Orthorhombic Cr4Mn3Ru from first principles

Cr4Mn3Ru was modelled from V4Mn3Ru (Pmmm) by replacing V by Cr.

Method
Structure relaxed by r2SCAN in the program VASP. Relaxed separately: PBEsol (VASP), the machine-learned potential MACE-MPA-0 and MS-PBEl (VASP).

Computing times, on virtual CPUs of a shared Intel Xeon server
Method | k-points | One run
r2SCAN (VASP) | 13×9×5 | not given
r2SCAN (GPAW) | 13×9×5 | 4.5 min on 8 CPUs
PBEsol (VASP) | 13×9×5 | not given
MS-PBEl (VASP) | 13×9×5 | not given
MACE-MPA-0 | n/a | under 1 s on 1 CPU
One run is the wall time to compute the 8-atom cell from scratch, at fixed geometry with those k-points, plus any analysis of its bands, orbitals and charges, which differs between methods.

A machine-learned potential finds that this structure, once disturbed, distorts and gains at least 21 meV per atom. The properties listed below are for a state with no moment on Cr or Mn. The formation energy's elemental references include antiferromagnetic fcc Mn. MS-PBEl is a meta-GGA “made simple”, meant for molecules on metals. The density of states is a broadened average over interpolated bands, and can be 20% or more from the value at the Fermi level itself.

Properties
Property | Method and value
Formation energy (eV/atom) | r2SCAN gives 0.418, PBEsol gives 0.105, MACE-MPA-0 gives 0.092, MS-PBEl gives 0.234
Volume per atom (Å³) | r2SCAN gives 11.35, PBEsol gives 11.21, MACE-MPA-0 gives 12.19, MS-PBEl gives 11.33
Bulk modulus (GPa) | MACE-MPA-0 gives 98
Density of states at E_F (states/eV per atom) | r2SCAN gives 1.44, PBEsol gives 1.59, MS-PBEl gives 1.33

It has no band gap in r2SCAN, and the states at the Fermi level are mainly Cr d and Mn d.

Stability
At 0 K, MACE-MPA-0 finds no imaginary vibration in a supercell of 64 atoms. In r2SCAN it is unstable against its elements.

Structure
The crystal is orthorhombic (Pmmm). Its primitive cell in POSCAR format:
Cr4Mn3Ru
1.0
2.8374 0 0
0 4.0202 0
0 0 7.9634
Cr Mn Ru
4 3 1
Direct
0 0 0
0 0 0.5
0 0.5 0.233
0 0.5 0.767
0.5 0.5 0
0.5 0 0.2527
0.5 0 0.7473
0.5 0.5 0.5